Tetragonal InScSe2 from first principles

InScSe2 was built from InGaSe2 (I4/mcm) by replacing Ga by Sc.

The geometry is from LDA (VASP, 450 eV cutoff) under symmetry constraints. Values from the machine-learned potential PET-OMAD-S follow a separate relaxation.

Computing times, on virtual CPUs of a shared server
Method | k-points | One run
LDA (VASP) | 8×8×8 | 5.4 min on 1 CPU
PET-OMAD-S | n/a | under 1 s on 1 CPU
One run is the wall time to compute the 8-atom cell from scratch, at fixed geometry with those k-points, plus any analysis of its bands, orbitals and charges, which differs between methods.

A machine-learned potential finds that this structure, once disturbed, distorts and gains at least 51 meV per atom.

The crystal is tetragonal (I4/mcm). Its primitive cell in JSON:
{"lattice_angstrom": [[-3.8382, 3.3925, -3.8382], [3.8382, 3.3925, 3.8382], [3.8382, -3.3925, -3.8382]], "species": ["Sc", "Sc", "Se", "Se", "Se", "Se", "In", "In"], "fractional": [[0.25, 0.75, 0.5], [0.75, 0.25, 0.5], [0.1767, 0.6767, 0.8535], [0.8233, 0.3233, 0.1465], [0.3233, 0.1767, 0.5], [0.6767, 0.8233, 0.5], [0.25, 0.25, 0.0], [0.75, 0.75, 0.0]]}

Method | Band gap (eV) | Formation energy (eV/atom) | Volume per atom (Å³)
LDA | 0.26 | −0.969 | 24.99
PET-OMAD-S | n/a | −0.997 | 25.81

At 0 K, PET-OMAD-S finds a vibration that is very soft or unstable.